Orthorhombic Al2In2PAsSb2 from first principles

This crystal was derived from Al4PAsSb2 (Amm2; itself made from AlP by substitution) by replacing 50% of the Al by In in an ordered pattern.

How was it computed?
We optimised the atoms and lattice with plane-wave r2SCAN in VASP, keeping the symmetry. For comparison we relaxed it with the hybrid HSE06 (VASP) and PBEsol (VASP).

Computing times, on virtual CPUs of a shared Intel Xeon server
Method | k-points | One run
r2SCAN (VASP) | 6×4×4 | not given
r2SCAN (GPAW) | 6×4×4 | 8.3 min on 8 CPUs
PBEsol (VASP) | 6×4×4 | not given
r2SCAN+rVV10 (VASP) | 6×4×4 | not given
OFR2 (VASP) | 6×4×4 | not given
r2SCANh (VASP) | 4×2×2 | not given
HSE06 (VASP) | 4×2×2 | not given
One run is the wall time to compute the 8-atom cell from scratch, at fixed geometry with those k-points, plus any analysis of its bands, orbitals and charges, which differs between methods. Semilocal runs correct the energies, forces and stresses of r2SCANh (VASP) and HSE06 (VASP) for a coarse k-mesh, and a single run's time leaves them out.

Spin-orbit coupling is left out of the properties listed below, though the crystal holds Sb. The formation energy's elemental references include orthorhombic P. The hardness isn't simulated, but is estimated as 0.151 times the shear modulus, by Teter's empirical rule. In tests on known covalent crystals, that was typically within 20% of the measured hardness, and at times 50% off. It leaves out the hardening of real samples by alloying, dopants and other defects. The HSE06 k-mesh is coarse, which can put its gap about 0.1 eV off.

What does the calculation predict?
Property | r2SCAN | HSE06 | PBEsol
Band gap (eV) | 0.53 | 0.85 | 0.18
Formation energy (eV/atom) | −0.331 | −0.325 | −0.168
Volume per atom (Å³) | 27.99 | 27.88 | 27.73
Bulk modulus (GPa) | 59 | n/a | 57
Vickers hardness estimate (GPa) | 4.8 | n/a | 4.3
Harmonic-mean electron mass (m_e) | 0.130 | 0.124 | n/a

In r2SCAN the gap is direct; the conduction edge is mainly In s and P s.

What is known of its stability?
At 0 K, PBEsol finds no imaginary vibration at the zone centre. Its r2SCAN energy of mixing from Al4PAsSb2 and In4PAsSb2 in the Amm2 structure is +10 meV/atom.

Where are the atoms?
Orthorhombic, Amm2 (No. 38), with a = 4.320 Å, b = 8.517 Å, c = 12.171 Å
In 2a (0, 0, 0.0105), 2a (0, 0, 0.5123)
Al 4e (1/2, 0.257, 0.2391)
P 2b (1/2, 0, 0.6334)
As 2b (1/2, 0, 0.1359)
Sb 4d (0, 0.251, 0.3649)